Relaxed structures: Rh4Ni3

In Rh4Ni3, every Rh atom was replaced by Co or Au. Each began in the structure of Rh4Ni3, and the atoms and the lattice relaxed within its symmetry.

Rh4Ni3 (Cm), spin-polarized, relaxed in PBEsol (VASP):
{"group": "Cm", "cell": {"a": 8.23, "b": 3.652, "c": 5.779, "beta": 97.89}, "sites": [["Ni", "2a", 0.0001, 0, 0.9995], ["Ni", "2a", 0.1402, 0, 0.4166], ["Ni", "2a", 0.4273, 0, 0.2716], ["Rh", "2a", 0.0691, 0.5, 0.7008], ["Rh", "2a", 0.2115, 0.5, 0.1392], ["Rh", "2a", 0.2857, 0, 0.8497], ["Rh", "2a", 0.3569, 0.5, 0.5573]]}

Au4Ni3 (Cm), spin-polarized, relaxed in PBEsol (VASP):
{"group": "Cm", "cell": {"a": 8.69, "b": 3.743, "c": 6.197, "beta": 97.8}, "sites": [["Au", "2a", 0.0741, 0.5, 0.6954], ["Au", "2a", 0.2024, 0.5, 0.1405], ["Au", "2a", 0.2945, 0, 0.8619], ["Au", "2a", 0.3582, 0.5, 0.545], ["Ni", "2a", 0.1348, 0, 0.4042], ["Ni", "2a", 0.4301, 0, 0.2735], ["Ni", "2a", 0.4965, 0.5, 0.0144]]}

Au4Ni3 (Cm), held on the lattice of Rh4Ni3, relaxed in PBEsol (VASP):
{"group": "Cm", "cell": {"a": 8.23, "b": 3.652, "c": 5.779, "beta": 97.89}, "sites": [["Au", "2a", 0.0746, 0.5, 0.6935], ["Au", "2a", 0.2003, 0.5, 0.141], ["Au", "2a", 0.2914, 0, 0.8601], ["Au", "2a", 0.3627, 0.5, 0.549], ["Ni", "2a", 0.1406, 0, 0.4073], ["Ni", "2a", 0.4265, 0, 0.274], ["Ni", "2a", 0.4946, 0.5, 0.0099]]}
